Relaxed structures: TaNbC2

In TaNbC2, every Ta atom was replaced by Ti, Hf or W. Each began in the structure of TaNbC2, and the atoms and the lattice relaxed within its symmetry.

WNbC2 (R-3m), unstable to distortion according to a learned potential, relaxed in PBE (GPAW):
{"group": "R-3m", "cell": {"a": 3.13, "c": 15.302}, "sites": [["C", "6c", 0, 0, 0.2478], ["Nb", "3a", 0, 0, 0], ["W", "3b", 0, 0, 0.5]]}

HfNbC2 (R-3m), held on the lattice of TaNbC2, relaxed in PBE (GPAW):
{"group": "R-3m", "cell": {"a": 3.166, "c": 15.526}, "sites": [["C", "6c", 0, 0, 0.2529], ["Hf", "3b", 0, 0, 0.5], ["Nb", "3a", 0, 0, 0]]}
